Crystal record: MoCrN (P4/nmm)

This crystal was derived from NbCrN (P4/nmm) by replacing Nb by Mo.

The geometry is from PBE (VASP, 520 eV cutoff) under symmetry constraints. Single-point runs followed with rSCAN (VASP). Values from the machine-learned potential MACE-MPA-0 follow a separate relaxation.

Computing times, on virtual CPUs of a shared server
Method | k-points | One run
PBE (VASP) | 12×12×5 | 1.9 min on 1 CPU
rSCAN (VASP) | 12×12×5 | 5.5 min on 1 CPU
MACE-MPA-0 | n/a | under 1 s on 1 CPU
One run is the wall time to compute the 6-atom cell from scratch, at fixed geometry with those k-points, plus any analysis of its bands, orbitals and charges, which differs between methods.

A machine-learned potential finds that this structure, once disturbed, distorts and gains at least 8 meV per atom. The density of states is a broadened average over interpolated bands, and can be 20% or more from the value at the Fermi level itself. The properties listed below are for a state with no moment on Cr.

Tetragonal, P4/nmm (No. 129, origin choice 1), with a = 2.972 Å, c = 7.283 Å
N 2c (0, 1/2, 0.134)
Cr 2c (0, 1/2, 0.405)
Mo 2c (1/2, 0, 0.177)

Property | Method and value
Formation energy (eV/atom) | PBE gives −0.267, MACE-MPA-0 gives −0.312
Volume per atom (Å³) | PBE gives 10.72, MACE-MPA-0 gives 10.84
Bulk modulus (GPa) | MACE-MPA-0 gives 271
Density of states at E_F (states/eV per atom) | PBE gives 0.56, rSCAN gives 0.49

It has no band gap in PBE, and the states at the Fermi level are mainly Cr d and Mo d.

At 0 K, MACE-MPA-0 finds no imaginary vibration in a supercell of 24 atoms.